Relaxed structures: Cr3Ge

Superlattices of Cr3Ge and Mo3Ge were built with (111) interfaces. Each has n planes of Cr and then n of Mo, and n was varied. Each stands free: its atoms and lattice relaxed, so the two kinds of layer share one in-plane lattice. The two pure crystals are given unstrained, in the same structure.

Cr3Ge (Pm-3n), relaxed in r2SCAN:
{"group": "Pm-3n", "cell": {"a": 4.547}, "sites": [["Cr", "6c", 0, 0.5, 0.25], ["Ge", "2a", 0, 0, 0]]}

Cr3Ge (Pm-3n), relaxed in r2SCAN+rVV10:
{"group": "Pm-3n", "cell": {"a": 4.536}, "sites": [["Cr", "6c", 0, 0.5, 0.25], ["Ge", "2a", 0, 0, 0]]}

Cr3Ge (Pm-3n), relaxed in HSE06:
{"group": "Pm-3n", "cell": {"a": 4.515}, "sites": [["Cr", "6c", 0, 0.5, 0.25], ["Ge", "2a", 0, 0, 0]]}

Cr3Mo3Ge2 (R32), 1 + 1 superlattice, relaxed in r2SCAN:
{"group": "R32", "cell": {"a": 6.735, "c": 8.226}, "sites": [["Cr", "9e", 0, 0.253, 0.5], ["Ge", "6c", 0, 0, 0.2603], ["Mo", "9d", 0, 0.7519, 0]]}

Cr3Mo3Ge2 (R32), 1 + 1 superlattice, relaxed in PBEsol:
{"group": "R32", "cell": {"a": 6.703, "c": 8.182}, "sites": [["Cr", "9e", 0, 0.2529, 0.5], ["Ge", "6c", 0, 0, 0.2601], ["Mo", "9d", 0, 0.7518, 0]]}

Cr3Mo3Ge2 (R32), 1 + 1 superlattice, relaxed in r2SCAN+rVV10:
{"group": "R32", "cell": {"a": 6.719, "c": 8.206}, "sites": [["Cr", "9e", 0, 0.253, 0.5], ["Ge", "6c", 0, 0, 0.2603], ["Mo", "9d", 0, 0.7519, 0]]}

Cr3Mo3Ge2 (R32), 1 + 1 superlattice, relaxed in HSE06:
{"group": "R32", "cell": {"a": 6.696, "c": 8.179}, "sites": [["Cr", "9e", 0, 0.2536, 0.5], ["Ge", "6c", 0, 0, 0.2614], ["Mo", "9d", 0, 0.7527, 0]]}

Cr3Mo3Ge2 (R-3), 2 + 2 superlattice, relaxed in PBEsol:
{"group": "R-3", "cell": {"a": 6.709, "c": 16.349}, "sites": [["Cr", "18f", 0.0066, 0.7531, 0.3731], ["Ge", "3a", 0, 0, 0], ["Ge", "3b", 0, 0, 0.5], ["Ge", "6c", 0, 0, 0.2559], ["Mo", "18f", 0.0048, 0.254, 0.123]]}

Cr3Mo3Ge2 (R-3), 2 + 2 superlattice, relaxed in r2SCAN+rVV10:
{"group": "R-3", "cell": {"a": 6.726, "c": 16.387}, "sites": [["Cr", "18f", 0.0067, 0.7532, 0.3732], ["Ge", "3a", 0, 0, 0], ["Ge", "3b", 0, 0, 0.5], ["Ge", "6c", 0, 0, 0.2561], ["Mo", "18f", 0.0047, 0.2541, 0.123]]}

Cr3Mo3Ge2 (R-3), 2 + 2 superlattice, relaxed in HSE06:
{"group": "R-3", "cell": {"a": 6.706, "c": 16.331}, "sites": [["Cr", "18f", 0.0081, 0.754, 0.3732], ["Ge", "3a", 0, 0, 0], ["Ge", "3b", 0, 0, 0.5], ["Ge", "6c", 0, 0, 0.2566], ["Mo", "18f", 0.0046, 0.2542, 0.1227]]}

Mo3Ge (Pm-3n), relaxed in r2SCAN+rVV10:
{"group": "Pm-3n", "cell": {"a": 4.922}, "sites": [["Ge", "2a", 0, 0, 0], ["Mo", "6c", 0, 0.5, 0.25]]}

Mo3Ge (Pm-3n), relaxed in HSE06:
{"group": "Pm-3n", "cell": {"a": 4.909}, "sites": [["Ge", "2a", 0, 0, 0], ["Mo", "6c", 0, 0.5, 0.25]]}
